Relaxed structures: NaBeP

In NaBeP, a fraction x of the P atoms was replaced by As. Every composition used one cell of 12 atoms with 4 of these sites, and the atoms and the lattice relaxed.

NaBeP (P63/mmc), relaxed in vdW-DF3-opt1 (Quantum ESPRESSO):
{"group": "P6_3/mmc", "cell": {"a": 3.672, "c": 8.659}, "sites": [["Be", "2d", "1/3", "2/3", 0.75], ["Na", "2a", 0, 0, 0], ["P", "2c", "1/3", "2/3", 0.25]]}

Na4Be4AsP3 (Imm2), relaxed in PBEsol (our DFT code):
{"group": "Imm2", "cell": {"a": 3.7, "b": 17.489, "c": 6.409}, "sites": [["As", "2a", 0, 0, 0.6664], ["Be", "2a", 0, 0, 0.3259], ["Be", "2b", 0, 0.5, 0.3412], ["Be", "4d", 0, 0.2497, 0.6666], ["Na", "4d", 0, 0.1261, 0.0012], ["Na", "4d", 0, 0.3741, 0.9986], ["P", "2b", 0, 0.5, 0.6673], ["P", "4d", 0, 0.2499, 0.3332]]}

Na2Be2AsP (C2/m), relaxed in PBEsol (our DFT code):
{"group": "C2/m", "cell": {"a": 18.724, "b": 3.734, "c": 6.468, "beta": 110.2}, "sites": [["As", "4i", 0.1249, 0, 0.7916], ["Be", "4i", 0.1247, 0, 0.4507], ["Be", "4i", 0.1253, 0.5, 0.9666], ["Na", "2a", 0, 0, 0], ["Na", "2d", 0, 0.5, 0.5], ["Na", "4i", 0.2498, 0.5, 0.7473], ["P", "4i", 0.1251, 0.5, 0.2923]]}

Na2Be2AsP (C2/m), relaxed in vdW-DF3-opt1 (Quantum ESPRESSO):
{"group": "C2/m", "cell": {"a": 18.634, "b": 3.743, "c": 6.485, "beta": 110.36}, "sites": [["As", "4i", 0.1249, 0.5, 0.2916], ["Be", "4i", 0.1247, 0.5, 0.9504], ["Be", "4i", 0.1253, 0, 0.4669], ["Na", "2a", 0, 0, 0], ["Na", "2d", 0, 0.5, 0.5], ["Na", "4i", 0.2497, 0, 0.2472], ["P", "4i", 0.1251, 0, 0.7923]]}

Na2Be2AsP (C2/m), relaxed in LDA (GPAW):
{"group": "C2/m", "cell": {"a": 18.341, "b": 3.705, "c": 6.418, "beta": 110.48}, "sites": [["As", "4i", 0.125, 0.5, 0.2916], ["Be", "4i", 0.1247, 0.5, 0.9508], ["Be", "4i", 0.1253, 0, 0.4665], ["Na", "2a", 0, 0, 0], ["Na", "2d", 0, 0.5, 0.5], ["Na", "4i", 0.2498, 0, 0.2471], ["P", "4i", 0.1251, 0, 0.7923]]}

Na2Be2AsP (C2/m), relaxed in SCAN (VASP):
{"group": "C2/m", "cell": {"a": 18.675, "b": 3.737, "c": 6.475, "beta": 110.2}, "sites": [["As", "4i", 0.1249, 0.5, 0.9588], ["Be", "4i", 0.1248, 0.5, 0.2994], ["Be", "4i", 0.1254, 0, 0.7845], ["Na", "2a", 0, 0, 0], ["Na", "2d", 0, 0.5, 0.5], ["Na", "4i", 0.2494, 0, 0.253], ["P", "4i", 0.1254, 0, 0.4588]]}

Na2Be2AsP (C2/m), relaxed in HSE06 (our DFT code):
{"group": "C2/m", "cell": {"a": 18.892, "b": 3.738, "c": 6.477, "beta": 110.05}, "sites": [["As", "4i", 0.1249, 0, 0.7916], ["Be", "4i", 0.1248, 0, 0.4506], ["Be", "4i", 0.1253, 0.5, 0.9667], ["Na", "2a", 0, 0, 0], ["Na", "2d", 0, 0.5, 0.5], ["Na", "4i", 0.2497, 0.5, 0.7476], ["P", "4i", 0.1252, 0.5, 0.2923]]}

Na4Be4As3P (Imm2), relaxed in PBEsol (our DFT code):
{"group": "Imm2", "cell": {"a": 3.769, "b": 17.638, "c": 6.529}, "sites": [["As", "2a", 0, 0, 0.3333], ["As", "4d", 0, 0.2499, 0.6668], ["Be", "2a", 0, 0, 0.6742], ["Be", "2b", 0, 0.5, 0.6587], ["Be", "4d", 0, 0.2497, 0.3334], ["Na", "4d", 0, 0.1242, 0.9989], ["Na", "4d", 0, 0.3761, 0.0013], ["P", "2b", 0, 0.5, 0.333]]}

Na4Be4As3P (Imm2), relaxed in HSE06 (our DFT code):
{"group": "Imm2", "cell": {"a": 3.774, "b": 17.823, "c": 6.539}, "sites": [["As", "2a", 0, 0, 0.6668], ["As", "4d", 0, 0.2498, 0.3333], ["Be", "2a", 0, 0, 0.3257], ["Be", "2b", 0, 0.5, 0.3414], ["Be", "4d", 0, 0.2498, 0.6666], ["Na", "4d", 0, 0.1243, 0.0009], ["Na", "4d", 0, 0.3761, 0.9989], ["P", "2b", 0, 0.5, 0.6669]]}

NaBeAs (P63/mmc), relaxed in vdW-DF3-opt1 (Quantum ESPRESSO):
{"group": "P6_3/mmc", "cell": {"a": 3.815, "c": 8.801}, "sites": [["As", "2c", "1/3", "2/3", 0.25], ["Be", "2d", "1/3", "2/3", 0.75], ["Na", "2a", 0, 0, 0]]}
